Computed properties of Li2CdSiO4 (Pmn21)

This crystal was built from Li2CdGeO4 (Pmn21) by replacing Ge by Si.

How was it computed?
PBEsol: plane-wave DFT (our DFT code), gave the structure
HSE06@PBE: hybrid DFT (GPAW), at the PBEsol geometry
MACE-MPA-0: machine-learned potential, relaxed for itself

Computing times, on virtual CPUs of a shared Intel Xeon (Granite Rapids) server
Method | k-points | One run
PBEsol (our DFT code) | 4×4×5 | 79 s on 1 CPU
r2SCAN+D3(BJ) (VASP) | 4×4×5 | not given
HSE06@PBE (GPAW) | 2×3×3 | not given
MACE-MPA-0 | n/a | 1.3 s on 1 CPU
One run is the wall time to compute the 16-atom cell from scratch, at fixed geometry with those k-points, plus any analysis of its bands, orbitals and charges, which differs between methods.

The HSE06@PBE k-mesh misses a band edge, which was reached by a step of 0.17 eV along the PBEsol bands.

What does the calculation predict?
Band gap (eV): PBEsol gives 2.90, HSE06@PBE gives 4.60
Formation energy (eV/atom): PBEsol gives −2.237, MACE-MPA-0 gives −2.323
Volume per atom (Å³): PBEsol gives 10.96, MACE-MPA-0 gives 11.62
Bulk modulus (GPa): PBEsol gives 86, MACE-MPA-0 gives 79

In PBEsol the gap is indirect; the valence edge is mainly O p.

What is known of its stability?
At 0 K, PBEsol finds no imaginary vibration at the zone centre.

Where are the atoms?
The crystal is orthorhombic (Pmn21). Its primitive cell in fractional coordinates:
a, b, c = 6.455, 5.365, 5.062 Å; α, β, γ = 90°, 90°, 90°
Li 0.7493 0.3308 0.9878
Li 0.2493 0.6692 0.4878
Li 0.2507 0.3308 0.9878
Li 0.7507 0.6692 0.4878
O 0 0.8854 0.5573
O 0 0.2093 0.1575
O 0.5 0.1146 0.0573
O 0.5 0.7907 0.6575
O 0.7044 0.6725 0.1049
O 0.7956 0.3275 0.6049
O 0.2044 0.3275 0.6049
O 0.2956 0.6725 0.1049
Si 0 0.1858 0.4814
Si 0.5 0.8142 0.9814
Cd 0.5 0.1714 0.4904
Cd 0 0.8286 0.9904